Relaxed structures: Mg2Zn3SSe4

In Mg2Zn3SSe4, every Zn atom was replaced by Be, Hg or Pb. Each began in the structure of Mg2Zn3SSe4, and the atoms and the lattice relaxed within its symmetry.

Mg2Zn3SSe4 (R3m), relaxed in HSE06 (VASP):
{"group": "R3m", "cell": {"a": 4.05, "c": 49.96}, "sites": [["Mg", "3a", 0, 0, 0.2017], ["Mg", "3a", 0, 0, 0.7977], ["S", "3a", 0, 0, 0.0491], ["Se", "3a", 0, 0, 0.2532], ["Se", "3a", 0, 0, 0.4455], ["Se", "3a", 0, 0, 0.6524], ["Se", "3a", 0, 0, 0.8491], ["Zn", "3a", 0, 0, 0.0021], ["Zn", "3a", 0, 0, 0.3961], ["Zn", "3a", 0, 0, 0.6031]]}

Mg2Be3SSe4 (R3m), relaxed in PBEsol (VASP):
{"group": "R3m", "cell": {"a": 3.777, "c": 47.834}, "sites": [["Be", "3a", 0, 0, 0.0025], ["Be", "3a", 0, 0, 0.3918], ["Be", "3a", 0, 0, 0.608], ["Mg", "3a", 0, 0, 0.2061], ["Mg", "3a", 0, 0, 0.7954], ["S", "3a", 0, 0, 0.046], ["Se", "3a", 0, 0, 0.2598], ["Se", "3a", 0, 0, 0.4379], ["Se", "3a", 0, 0, 0.6542], ["Se", "3a", 0, 0, 0.8483]]}

Mg2Be3SSe4 (R3m), relaxed in r2SCAN (VASP):
{"group": "R3m", "cell": {"a": 3.804, "c": 47.823}, "sites": [["Be", "3a", 0, 0, 0.3924], ["Be", "3a", 0, 0, 0.6076], ["Be", "3a", 0, 0, 0.9975], ["Mg", "3a", 0, 0, 0.2046], ["Mg", "3a", 0, 0, 0.7944], ["S", "3a", 0, 0, 0.9538], ["Se", "3a", 0, 0, 0.1516], ["Se", "3a", 0, 0, 0.346], ["Se", "3a", 0, 0, 0.5613], ["Se", "3a", 0, 0, 0.7409]]}

Mg2Hg3SSe4 (R3m), relaxed in HSE06 (VASP):
{"group": "R3m", "cell": {"a": 4.274, "c": 52.182}, "sites": [["Hg", "3a", 0, 0, 0.0022], ["Hg", "3a", 0, 0, 0.4002], ["Hg", "3a", 0, 0, 0.5993], ["Mg", "3a", 0, 0, 0.1981], ["Mg", "3a", 0, 0, 0.7999], ["S", "3a", 0, 0, 0.0514], ["Se", "3a", 0, 0, 0.2475], ["Se", "3a", 0, 0, 0.4516], ["Se", "3a", 0, 0, 0.6504], ["Se", "3a", 0, 0, 0.8494]]}

Mg2Hg3SSe4 (R3m), relaxed in PBEsol (VASP):
{"group": "R3m", "cell": {"a": 4.259, "c": 51.882}, "sites": [["Hg", "3a", 0, 0, 0.4005], ["Hg", "3a", 0, 0, 0.6001], ["Hg", "3a", 0, 0, 0.9977], ["Mg", "3a", 0, 0, 0.2003], ["Mg", "3a", 0, 0, 0.8019], ["S", "3a", 0, 0, 0.9486], ["Se", "3a", 0, 0, 0.1506], ["Se", "3a", 0, 0, 0.3495], ["Se", "3a", 0, 0, 0.5486], ["Se", "3a", 0, 0, 0.7522]]}

Mg2Hg3SSe4 (R3m), relaxed in r2SCAN (VASP):
{"group": "R3m", "cell": {"a": 4.276, "c": 52.212}, "sites": [["Hg", "3a", 0, 0, 0.0023], ["Hg", "3a", 0, 0, 0.4003], ["Hg", "3a", 0, 0, 0.5993], ["Mg", "3a", 0, 0, 0.1979], ["Mg", "3a", 0, 0, 0.7999], ["S", "3a", 0, 0, 0.0515], ["Se", "3a", 0, 0, 0.2472], ["Se", "3a", 0, 0, 0.4519], ["Se", "3a", 0, 0, 0.6503], ["Se", "3a", 0, 0, 0.8493]]}

Mg2Pb3SSe4 (R3m), unstable to distortion according to a learned potential, relaxed in PBEsol (VASP):
{"group": "R3m", "cell": {"a": 4.258, "c": 60.749}, "sites": [["Mg", "3a", 0, 0, 0.1938], ["Mg", "3a", 0, 0, 0.8057], ["Pb", "3a", 0, 0, 0.0036], ["Pb", "3a", 0, 0, 0.4077], ["Pb", "3a", 0, 0, 0.5945], ["S", "3a", 0, 0, 0.053], ["Se", "3a", 0, 0, 0.2373], ["Se", "3a", 0, 0, 0.4597], ["Se", "3a", 0, 0, 0.6457], ["Se", "3a", 0, 0, 0.849]]}

Mg2Pb3SSe4 (R3m), unstable to distortion according to a learned potential, relaxed in r2SCAN (VASP):
{"group": "R3m", "cell": {"a": 4.262, "c": 61.76}, "sites": [["Mg", "3a", 0, 0, 0.1934], ["Mg", "3a", 0, 0, 0.8061], ["Pb", "3a", 0, 0, 0.0033], ["Pb", "3a", 0, 0, 0.4081], ["Pb", "3a", 0, 0, 0.5937], ["S", "3a", 0, 0, 0.0534], ["Se", "3a", 0, 0, 0.2365], ["Se", "3a", 0, 0, 0.4608], ["Se", "3a", 0, 0, 0.6456], ["Se", "3a", 0, 0, 0.8491]]}
